Relaxed structures: InGa4Al3Sb8

In InGa4Al3Sb8, one Sb atom in 24 (site 2 of 8) was replaced by As or Se. All runs used one cell of 48 atoms, in which the atoms and the lattice relaxed.

InGa4Al3Sb8 (Cm), relaxed in r2SCAN:
{"group": "Cm", "cell": {"a": 7.592, "b": 4.384, "c": 28.781, "beta": 95.03}, "sites": [["Al", "2a", 0.1239, 0.5, 0.8717], ["Al", "2a", 0.2492, 0, 0.7476], ["Al", "2a", 0.4987, 0.5, 0.996], ["Ga", "2a", 0.0004, 0.5, 0.5012], ["Ga", "2a", 0.1261, 0, 0.3783], ["Ga", "2a", 0.2519, 0.5, 0.2555], ["Ga", "2a", 0.3746, 0.5, 0.6239], ["In", "2a", 0.375, 0, 0.125], ["Sb", "2a", 0.0928, 0.5, 0.7784], ["Sb", "2a", 0.0952, 0, 0.2857], ["Sb", "2a", 0.2181, 0, 0.6544], ["Sb", "2a", 0.2211, 0.5, 0.1632], ["Sb", "2a", 0.3422, 0, 0.0265], ["Sb", "2a", 0.3438, 0.5, 0.5314], ["Sb", "2a", 0.4675, 0.5, 0.9026], ["Sb", "2a", 0.4695, 0, 0.4086]]}

InGa4Al3Sb8 (Cm), relaxed in PBEsol:
{"group": "Cm", "cell": {"a": 7.563, "b": 4.368, "c": 28.671, "beta": 95.02}, "sites": [["Al", "2a", 0.1239, 0.5, 0.8717], ["Al", "2a", 0.2491, 0, 0.7475], ["Al", "2a", 0.4988, 0.5, 0.996], ["Ga", "2a", 0.0004, 0.5, 0.5012], ["Ga", "2a", 0.1261, 0, 0.3784], ["Ga", "2a", 0.2519, 0.5, 0.2556], ["Ga", "2a", 0.3746, 0.5, 0.6239], ["In", "2a", 0.3749, 0, 0.125], ["Sb", "2a", 0.0927, 0.5, 0.7783], ["Sb", "2a", 0.0953, 0, 0.2857], ["Sb", "2a", 0.2181, 0, 0.6542], ["Sb", "2a", 0.2211, 0.5, 0.1633], ["Sb", "2a", 0.3423, 0, 0.0266], ["Sb", "2a", 0.3438, 0.5, 0.5314], ["Sb", "2a", 0.4676, 0.5, 0.9026], ["Sb", "2a", 0.4695, 0, 0.4086]]}

InGa4Al3Sb8 (started in Cm), relaxed in HSE06:
{"group": "R3m", "cell": {"a": 4.385, "c": 85.987}, "sites": [["Al", "3a", 0, 0, 0.0013], ["Al", "3a", 0, 0, 0.376], ["Al", "3a", 0, 0, 0.7507], ["Ga", "3a", 0, 0, 0.1252], ["Ga", "3a", 0, 0, 0.2482], ["Ga", "3a", 0, 0, 0.4995], ["Ga", "3a", 0, 0, 0.8739], ["In", "3a", 0, 0, 0.625], ["Sb", "3a", 0, 0, 0.0325], ["Sb", "3a", 0, 0, 0.1561], ["Sb", "3a", 0, 0, 0.2791], ["Sb", "3a", 0, 0, 0.4071], ["Sb", "3a", 0, 0, 0.5305], ["Sb", "3a", 0, 0, 0.6579], ["Sb", "3a", 0, 0, 0.7817], ["Sb", "3a", 0, 0, 0.9049]]}

As substituting for Sb (site 2 of 8) in InGa4Al3Sb8 (Cm), 1 in 24, relaxed in r2SCAN:
48
Lattice="0.0005 -7.5717 0.0006 6.557 -3.7863 -0.0006 2.1817 1.2596 28.5643" pbc="T T T"
Sb 6.544 -8.842 0.811
Sb 4.371 -5.034 0.811
Sb 2.198 -1.27 0.811
In 6.454 -8.894 3.642
In 4.371 -4.929 3.642
In 2.288 -1.322 3.642
Sb 6.556 -6.31 4.65
Sb 2.185 -6.31 4.65
As 4.371 -2.525 4.667
Ga 4.37 -2.525 7.153
Ga 2.185 -6.31 7.281
Ga 6.556 -6.311 7.28
Sb 4.37 -7.59 8.106
Sb 2.2 -3.778 8.106
Sb 6.541 -3.778 8.106
Ga 4.37 -7.588 10.762
Ga 2.197 -3.779 10.762
Ga 6.543 -3.779 10.761
Sb 6.564 -8.83 11.634
Sb 4.37 -5.058 11.634
Sb 2.176 -1.258 11.634
Ga 6.559 -8.833 14.29
Ga 4.37 -5.053 14.289
Ga 2.181 -1.261 14.289
Sb 2.184 -6.311 15.164
Sb 6.555 -6.311 15.163
Sb 4.369 -2.526 15.154
Ga 2.184 -6.311 17.815
Ga 6.555 -6.311 17.815
Ga 4.369 -2.526 17.808
Sb 4.37 -7.575 18.691
Sb 2.184 -3.787 18.691
Sb 6.554 -3.786 18.69
Al 4.371 -7.575 21.364
Al 2.182 -3.788 21.364
Al 6.554 -3.786 21.363
Sb 4.369 -5.05 22.248
Sb 2.182 -1.263 22.248
Sb 6.555 -8.835 22.259
Al 6.554 -8.836 24.937
Al 4.368 -5.05 24.922
Al 2.182 -1.264 24.922
Sb 2.188 -6.315 25.818
Sb 6.554 -6.306 25.817
Sb 4.363 -2.529 25.817
Al 2.187 -6.315 28.495
Al 6.553 -6.307 28.494
Al 4.362 -2.53 28.494

As substituting for Sb (site 2 of 8) in InGa4Al3Sb8 (Cm), 1 in 24, relaxed in PBEsol:
48
Lattice="0.0009 -7.5428 0.001 6.5318 -3.7721 -0.001 2.1706 1.2532 28.4503" pbc="T T T"
Sb 6.52 -8.808 0.812
Sb 4.354 -5.015 0.812
Sb 2.189 -1.265 0.812
In 6.43 -8.86 3.627
In 4.355 -4.912 3.627
In 2.279 -1.316 3.627
Sb 2.177 -6.286 4.631
Sb 6.531 -6.287 4.631
As 4.354 -2.515 4.646
Ga 4.353 -2.516 7.125
Ga 2.176 -6.287 7.254
Ga 6.531 -6.287 7.253
Sb 4.353 -7.563 8.074
Sb 2.192 -3.764 8.074
Sb 6.514 -3.764 8.073
Ga 4.353 -7.561 10.72
Ga 2.189 -3.765 10.72
Ga 6.516 -3.765 10.719
Sb 6.539 -8.797 11.588
Sb 4.352 -5.041 11.587
Sb 2.166 -1.254 11.587
Ga 6.532 -8.801 14.233
Ga 4.351 -5.035 14.232
Ga 2.17 -1.257 14.232
Sb 2.174 -6.288 15.102
Sb 6.528 -6.288 15.102
Sb 4.351 -2.517 15.09
Ga 2.174 -6.289 17.744
Ga 6.528 -6.288 17.743
Ga 4.35 -2.517 17.735
Sb 4.352 -7.548 18.613
Sb 2.173 -3.774 18.613
Sb 6.526 -3.773 18.612
Al 4.352 -7.548 21.276
Al 2.172 -3.775 21.276
Al 6.526 -3.772 21.275
Sb 6.528 -8.803 22.171
Sb 4.35 -5.032 22.158
Sb 2.172 -1.26 22.158
Al 6.527 -8.804 24.84
Al 4.349 -5.033 24.822
Al 2.171 -1.26 24.822
Sb 2.178 -6.292 25.717
Sb 6.526 -6.283 25.716
Sb 4.343 -2.521 25.715
Al 2.177 -6.293 28.385
Al 6.526 -6.284 28.384
Al 4.342 -2.522 28.383

As substituting for Sb (site 2 of 8) in InGa4Al3Sb8 (Cm), 1 in 24, relaxed in HSE06:
48
Lattice="0.0001 -7.5732 0 6.5585 -3.7867 0 2.1864 1.2623 28.5579" pbc="T T T"
Sb 6.546 -8.843 0.805
Sb 4.372 -5.034 0.805
Sb 2.199 -1.27 0.805
In 6.458 -8.894 3.633
In 4.372 -4.932 3.633
In 2.287 -1.32 3.633
Sb 2.186 -6.311 4.635
Sb 6.559 -6.311 4.635
As 4.372 -2.524 4.65
Ga 4.372 -2.524 7.146
Ga 2.186 -6.311 7.271
Ga 6.559 -6.311 7.271
Sb 4.372 -7.591 8.098
Sb 2.201 -3.778 8.098
Sb 6.544 -3.778 8.098
Ga 4.373 -7.588 10.758
Ga 2.199 -3.779 10.758
Ga 6.546 -3.779 10.758
Sb 6.566 -8.831 11.631
Sb 4.372 -5.058 11.631
Sb 2.178 -1.258 11.631
Ga 6.562 -8.834 14.291
Ga 4.373 -5.052 14.291
Ga 2.184 -1.26 14.291
Sb 2.187 -6.311 15.165
Sb 6.559 -6.311 15.165
Sb 4.372 -2.524 15.157
Ga 2.187 -6.311 17.822
Ga 6.559 -6.311 17.822
Ga 4.372 -2.525 17.816
Sb 4.373 -7.574 18.697
Sb 2.187 -3.786 18.697
Sb 6.558 -3.785 18.697
Al 4.374 -7.575 21.368
Al 2.185 -3.787 21.368
Al 6.558 -3.784 21.368
Sb 4.373 -5.049 22.249
Sb 2.186 -1.262 22.249
Sb 6.559 -8.835 22.259
Al 6.559 -8.835 24.934
Al 4.373 -5.049 24.92
Al 2.186 -1.262 24.92
Sb 2.191 -6.314 25.81
Sb 6.559 -6.305 25.81
Sb 4.368 -2.527 25.81
Al 2.192 -6.314 28.484
Al 6.559 -6.305 28.484
Al 4.367 -2.527 28.484

Se substituting for Sb (site 2 of 8) in InGa4Al3Sb8 (Cm), 1 in 24, relaxed in r2SCAN:
48
Lattice="-0.0026 -7.5973 0.0022 6.5807 -3.7964 -0.0022 2.1799 1.2585 28.624" pbc="T T T"
Sb 6.569 -8.867 0.763
Sb 4.391 -5.043 0.768
Sb 2.214 -1.272 0.768
In 6.529 -8.89 3.593
In 4.384 -5.018 3.597
In 2.232 -1.29 3.597
Sb 2.188 -6.328 4.71
Sb 6.58 -6.333 4.708
Se 4.383 -2.534 4.688
Ga 4.378 -2.536 7.332
Ga 2.187 -6.334 7.373
Ga 6.574 -6.331 7.371
Sb 4.382 -7.602 8.163
Sb 2.187 -3.801 8.165
Sb 6.574 -3.796 8.16
Ga 4.376 -7.609 10.838
Ga 2.19 -3.799 10.84
Ga 6.565 -3.798 10.836
Sb 6.571 -8.866 11.681
Sb 4.378 -5.068 11.681
Sb 2.185 -1.27 11.681
Ga 6.569 -8.867 14.346
Ga 4.377 -5.07 14.345
Ga 2.183 -1.27 14.345
Sb 2.183 -6.335 15.196
Sb 6.571 -6.334 15.194
Sb 4.377 -2.537 15.192
Ga 6.57 -6.334 17.849
Ga 4.376 -2.538 17.847
Ga 2.183 -6.337 17.852
Sb 4.378 -7.601 18.715
Sb 2.181 -3.804 18.715
Sb 6.572 -3.8 18.713
Al 4.376 -7.602 21.384
Al 2.181 -3.805 21.384
Al 6.571 -3.801 21.382
Sb 6.57 -8.866 22.275
Sb 4.377 -5.068 22.271
Sb 2.185 -1.271 22.271
Al 6.569 -8.867 24.948
Al 4.376 -5.069 24.94
Al 2.183 -1.272 24.94
Sb 2.186 -6.338 25.838
Sb 6.57 -6.33 25.835
Sb 4.374 -2.539 25.835
Al 2.188 -6.341 28.508
Al 6.569 -6.327 28.506
Al 4.369 -2.541 28.506

Se substituting for Sb (site 2 of 8) in InGa4Al3Sb8 (Cm), 1 in 24, relaxed in PBEsol:
48
Lattice="-0.0032 -7.5694 0.0028 6.5569 -3.782 -0.0028 2.1683 1.2519 28.501" pbc="T T T"
Sb 6.543 -8.835 0.766
Sb 4.375 -5.022 0.771
Sb 2.207 -1.268 0.771
In 6.503 -8.858 3.579
In 4.368 -4.999 3.584
In 2.224 -1.285 3.584
Sb 2.18 -6.304 4.695
Sb 6.556 -6.31 4.692
Se 4.366 -2.524 4.667
Ga 2.179 -6.311 7.346
Ga 6.55 -6.307 7.343
Ga 4.362 -2.527 7.287
Sb 4.366 -7.577 8.127
Sb 2.181 -3.786 8.129
Sb 6.547 -3.78 8.124
Ga 4.359 -7.584 10.792
Ga 2.183 -3.785 10.793
Ga 6.538 -3.783 10.789
Sb 6.548 -8.832 11.629
Sb 4.361 -5.052 11.628
Sb 2.175 -1.265 11.628
Ga 6.544 -8.835 14.284
Ga 4.359 -5.054 14.283
Ga 2.172 -1.266 14.283
Sb 2.173 -6.313 15.128
Sb 6.545 -6.312 15.126
Sb 4.359 -2.528 15.119
Ga 2.172 -6.315 17.774
Ga 6.543 -6.311 17.772
Ga 4.356 -2.53 17.766
Sb 4.359 -7.575 18.629
Sb 2.171 -3.792 18.629
Sb 6.545 -3.787 18.626
Al 4.357 -7.576 21.29
Al 2.169 -3.793 21.29
Al 6.544 -3.788 21.288
Sb 6.542 -8.835 22.18
Sb 4.357 -5.051 22.173
Sb 2.174 -1.269 22.173
Al 6.54 -8.837 24.845
Al 4.356 -5.053 24.833
Al 2.171 -1.269 24.833
Sb 2.175 -6.317 25.73
Sb 6.542 -6.308 25.727
Sb 4.353 -2.532 25.726
Al 2.178 -6.321 28.392
Al 6.541 -6.303 28.389
Al 4.348 -2.535 28.388

Se substituting for Sb (site 2 of 8) in InGa4Al3Sb8 (Cm), 1 in 24, relaxed in HSE06:
48
Lattice="0.0003 -7.5918 -0.0001 6.5746 -3.7962 0.0001 2.1923 1.2657 28.6771" pbc="T T T"
Sb 6.561 -8.865 0.755
Sb 4.384 -5.044 0.755
Sb 2.207 -1.273 0.755
In 6.533 -8.881 3.582
In 4.384 -5.012 3.582
In 2.234 -1.29 3.582
Sb 2.192 -6.327 4.695
Sb 6.575 -6.326 4.696
Se 4.383 -2.531 4.67
Ga 4.383 -2.531 7.329
Ga 2.191 -6.327 7.365
Ga 6.574 -6.327 7.365
Sb 4.382 -7.592 8.178
Sb 2.191 -3.796 8.177
Sb 6.574 -3.797 8.178
Ga 4.383 -7.601 10.857
Ga 2.198 -3.792 10.857
Ga 6.567 -3.792 10.857
Sb 6.577 -8.856 11.714
Sb 4.382 -5.065 11.714
Sb 2.188 -1.264 11.714
Ga 6.575 -8.857 14.383
Ga 4.383 -5.061 14.382
Ga 2.191 -1.265 14.382
Sb 2.192 -6.327 15.239
Sb 6.575 -6.327 15.239
Sb 4.383 -2.531 15.239
Ga 2.192 -6.326 17.899
Ga 6.575 -6.326 17.899
Ga 4.383 -2.531 17.899
Sb 4.384 -7.592 18.768
Sb 2.192 -3.796 18.768
Sb 6.575 -3.796 18.768
Al 4.385 -7.591 21.435
Al 2.192 -3.796 21.435
Al 6.576 -3.795 21.436
Sb 6.576 -8.857 22.325
Sb 4.384 -5.06 22.319
Sb 2.193 -1.265 22.319
Al 6.577 -8.856 24.995
Al 4.385 -5.06 24.986
Al 2.194 -1.264 24.986
Sb 2.197 -6.328 25.879
Sb 6.576 -6.322 25.879
Sb 4.381 -2.532 25.879
Al 2.201 -6.33 28.547
Al 6.577 -6.317 28.547
Al 4.378 -2.534 28.547
